Sr2Ir3O8 (R-3m)

This crystal was built from Ca2Ir3O8 (R-3m; itself made from Ca2Pt3O8 by substitution) by replacing Ca by Sr.

PBEsol: plane-wave DFT (our DFT code), gave the structure
SevenNet-0: machine-learned potential, relaxed for itself

Computing times, on virtual CPUs of a shared Intel Xeon (Granite Rapids) server
Method | k-points | One run
PBEsol (our DFT code) | 7×7×7 | 22 s on 1 CPU
LAK (VASP) | 7×7×7 | not given
SevenNet-0 | n/a | under 1 s on 1 CPU
One run is the wall time to compute the 13-atom cell from scratch, at fixed geometry with those k-points, plus any analysis of its bands, orbitals and charges, which differs between methods.

The density of states is a broadened average over interpolated bands, and can be 20% or more from the value at the Fermi level itself. The orbitals' densities at the program's own Fermi level add up to more than the PBEsol density of states. Two such values in three are over 10% too low, and some by half. A review of the runs doubts the density of states, as the average over energy may be far from the value at the Fermi level itself, and can even change the other way.

Formation energy (eV/atom): PBEsol gives −1.500, SevenNet-0 gives −1.459
Volume per atom (Å³): PBEsol gives 13.86, SevenNet-0 gives 14.42
Bulk modulus (GPa): SevenNet-0 gives 110
Density of states within 0.4 eV of E_F (states/eV per atom): PBEsol gives 0.46

It has no band gap in PBEsol, and the states at the Fermi level are mainly Ir d and O p.

At 0 K, SevenNet-0 finds no imaginary vibration at the zone centre.

data_Sr2Ir3O8
_symmetry_space_group_name_H-M 'R-3m'
_symmetry_Int_Tables_number 166
_cell_length_a 6.343
_cell_length_b 6.343
_cell_length_c 15.515
_cell_angle_alpha 90
_cell_angle_beta 90
_cell_angle_gamma 120
loop_
_atom_site_label
_atom_site_fract_x
_atom_site_fract_y
_atom_site_fract_z
O1 0 0 0.3924
O2 0.374 0.187 0.0638
Sr1 0 0 0.1448
Ir1 0 0.5 0